Relaxed structures: In2S

In In2S, every S atom was replaced by Se or Te. Each began in the structure of In2S, and the atoms and the lattice relaxed within its symmetry.

In2S (R-3m), relaxed in PBEsol (our DFT code):
{"group": "R-3m", "cell": {"a": 3.854, "c": 33.933}, "sites": [["In", "6c", 0, 0, 0.1349], ["In", "6c", 0, 0, 0.2989], ["S", "6c", 0, 0, 0.4217]]}

In2S (R-3m), relaxed in LDA (VASP):
{"group": "R-3m", "cell": {"a": 3.816, "c": 33.431}, "sites": [["In", "6c", 0, 0, 0.1352], ["In", "6c", 0, 0, 0.2994], ["S", "6c", 0, 0, 0.4215]]}

In2S (R-3m), relaxed in SOGGA (VASP):
{"group": "R-3m", "cell": {"a": 3.79, "c": 34.158}, "sites": [["In", "6c", 0, 0, 0.1352], ["In", "6c", 0, 0, 0.2989], ["S", "6c", 0, 0, 0.4219]]}

In2S (R-3m), relaxed in HSE06 (our DFT code):
{"group": "R-3m", "cell": {"a": 3.932, "c": 34.328}, "sites": [["In", "6c", 0, 0, 0.1349], ["In", "6c", 0, 0, 0.298], ["S", "6c", 0, 0, 0.4227]]}

In2S (R-3m), relaxed in BLYP (SIESTA) (doubtful: it relaxed to a cell whose proportions differ from the given one's by over 8%):
{"group": "R-3m", "cell": {"a": 4.288, "c": 39.895}, "sites": [["In", "6c", 0, 0, 0.1268], ["In", "6c", 0, 0, 0.2913], ["S", "6c", 0, 0, 0.418]]}

In2Se (R-3m), relaxed in SOGGA (VASP):
{"group": "R-3m", "cell": {"a": 3.943, "c": 34.121}, "sites": [["In", "6c", 0, 0, 0.1362], ["In", "6c", 0, 0, 0.3014], ["Se", "6c", 0, 0, 0.4199]]}

In2Se (R-3m), relaxed in HSE06 (our DFT code):
{"group": "R-3m", "cell": {"a": 4.092, "c": 34.487}, "sites": [["In", "6c", 0, 0, 0.1359], ["In", "6c", 0, 0, 0.2998], ["Se", "6c", 0, 0, 0.4214]]}

In2Se (R-3m), relaxed in BLYP (SIESTA):
{"group": "R-3m", "cell": {"a": 4.509, "c": 37.987}, "sites": [["In", "6c", 0, 0, 0.131], ["In", "6c", 0, 0, 0.2927], ["Se", "6c", 0, 0, 0.4197]]}

In2Te (R-3m), relaxed in r2SCAN (our DFT code):
{"group": "R-3m", "cell": {"a": 4.319, "c": 34.811}, "sites": [["In", "6c", 0, 0, 0.1385], ["In", "6c", 0, 0, 0.3033], ["Te", "6c", 0, 0, 0.4202]]}

In2Te (R-3m), relaxed in PBEsol (our DFT code):
{"group": "R-3m", "cell": {"a": 4.232, "c": 34.444}, "sites": [["In", "6c", 0, 0, 0.1388], ["In", "6c", 0, 0, 0.304], ["Te", "6c", 0, 0, 0.4193]]}

In2Te (R-3m), relaxed in LDA (VASP):
{"group": "R-3m", "cell": {"a": 4.176, "c": 34.082}, "sites": [["In", "6c", 0, 0, 0.1392], ["In", "6c", 0, 0, 0.3045], ["Te", "6c", 0, 0, 0.4191]]}

In2Te (R-3m), relaxed in SOGGA (VASP):
{"group": "R-3m", "cell": {"a": 4.142, "c": 34.742}, "sites": [["In", "6c", 0, 0, 0.1387], ["In", "6c", 0, 0, 0.3044], ["Te", "6c", 0, 0, 0.4185]]}

In2Te (R-3m), relaxed in r2SCAN+SOC (our DFT code):
{"group": "R-3m", "cell": {"a": 4.316, "c": 34.795}, "sites": [["In", "6c", 0, 0, 0.1386], ["In", "6c", 0, 0, 0.3034], ["Te", "6c", 0, 0, 0.4201]]}

In2Te (R-3m), relaxed in HSE06 (our DFT code):
{"group": "R-3m", "cell": {"a": 4.38, "c": 34.743}, "sites": [["In", "6c", 0, 0, 0.1382], ["In", "6c", 0, 0, 0.3017], ["Te", "6c", 0, 0, 0.4203]]}

In2Te (R-3m), relaxed in BLYP (SIESTA):
{"group": "R-3m", "cell": {"a": 4.809, "c": 37.531}, "sites": [["In", "6c", 0, 0, 0.1344], ["In", "6c", 0, 0, 0.2944], ["Te", "6c", 0, 0, 0.4206]]}

In2Se (R-3m), held on the lattice of In2S, relaxed in r2SCAN (our DFT code):
{"group": "R-3m", "cell": {"a": 3.938, "c": 33.851}, "sites": [["In", "6c", 0, 0, 0.1365], ["In", "6c", 0, 0, 0.302], ["Se", "6c", 0, 0, 0.4202]]}

In2Se (R-3m), held on the lattice of In2S, relaxed in PBEsol (our DFT code):
{"group": "R-3m", "cell": {"a": 3.854, "c": 33.933}, "sites": [["In", "6c", 0, 0, 0.1365], ["In", "6c", 0, 0, 0.3019], ["Se", "6c", 0, 0, 0.4194]]}

In2Se (R-3m), held on the lattice of In2S, relaxed in SOGGA (VASP):
{"group": "R-3m", "cell": {"a": 3.791, "c": 34.141}, "sites": [["In", "6c", 0, 0, 0.1366], ["In", "6c", 0, 0, 0.302], ["Se", "6c", 0, 0, 0.4188]]}

In2Se (R-3m), held on the lattice of In2S, relaxed in HSE06 (our DFT code):
{"group": "R-3m", "cell": {"a": 3.934, "c": 34.302}, "sites": [["In", "6c", 0, 0, 0.1362], ["In", "6c", 0, 0, 0.301], ["Se", "6c", 0, 0, 0.4205]]}

In2Se (R-3m), held on the lattice of In2S, relaxed in BLYP (SIESTA):
{"group": "R-3m", "cell": {"a": 4.292, "c": 39.745}, "sites": [["In", "6c", 0, 0, 0.1299], ["In", "6c", 0, 0, 0.2941], ["Se", "6c", 0, 0, 0.4182]]}
